Computed properties of ScCu4Ga (F-43m)

This crystal was built from ScCu4Al (F-43m) by replacing Al by Ga.

Method
Our DFT code relaxed the cell in r2SCAN, with our DFT code's soft PAW datasets, plane waves to 500 eV, Gaussian smearing of 0.1 eV. A copy was also relaxed with the hybrid HSE06 (our DFT code), PBEsol (our DFT code) and the machine-learned potential PET-OMat-S.

Computing times, on virtual CPUs of a shared AMD EPYC server
Method | k-points | One run
r2SCAN (our DFT code) | 10×10×10 | 46 s on 1 CPU
r2SCAN (VASP) | 10×10×10 | not given
PBEsol (our DFT code) | 10×10×10 | 34 s on 1 CPU
SCAN+rVV10 (VASP) | 10×10×10 | not given
r2SCAN+rVV10 (our DFT code) | 10×10×10 | 26 s on 1 CPU
HSE06 (our DFT code) | 10×10×10 | 46 s on 12 CPUs
HSE12s (our DFT code) | 10×10×10 | 39 s on 12 CPUs
PET-OMat-S | n/a | under 1 s on 1 CPU
One run is the wall time to compute the 6-atom cell from scratch, at fixed geometry with those k-points, plus any analysis of its bands, orbitals and charges, which differs between methods.

Structure
The crystal is cubic (F-43m). Its primitive cell in JSON:
{"lattice_angstrom": [[0.0, 3.4401, 3.4401], [3.4401, 0.0, 3.4401], [3.4401, 3.4401, 0.0]], "species": ["Ga", "Sc", "Cu", "Cu", "Cu", "Cu"], "fractional": [[0.75, 0.75, 0.75], [0.0, 0.0, 0.0], [0.3752, 0.8744, 0.3752], [0.3752, 0.3752, 0.8744], [0.3752, 0.3752, 0.3752], [0.8744, 0.3752, 0.3752]]}

Properties
Formation energy (eV/atom): r2SCAN gives −0.287, HSE06 gives −0.292, PBEsol gives −0.287, PET-OMat-S gives −0.256
Volume per atom (Å³): r2SCAN gives 13.57, HSE06 gives 13.96, PBEsol gives 13.38, PET-OMat-S gives 13.98
Bulk modulus (GPa): HSE06 gives 116, PBEsol gives 135, PET-OMat-S gives 110
Shear modulus (GPa): HSE06 gives 61, PBEsol gives 63, PET-OMat-S gives 48
Debye temperature from elasticity (K): HSE06 gives 396, PBEsol gives 403, PET-OMat-S gives 356
Highest TO phonon at Γ (cm⁻¹): r2SCAN gives 342, HSE06 gives 328, PBEsol gives 350, PET-OMat-S gives 330

It has no band gap in r2SCAN. It has none in HSE06 or HSE12s either.

Stability
At 0 K, r2SCAN finds no imaginary vibration at the zone centre.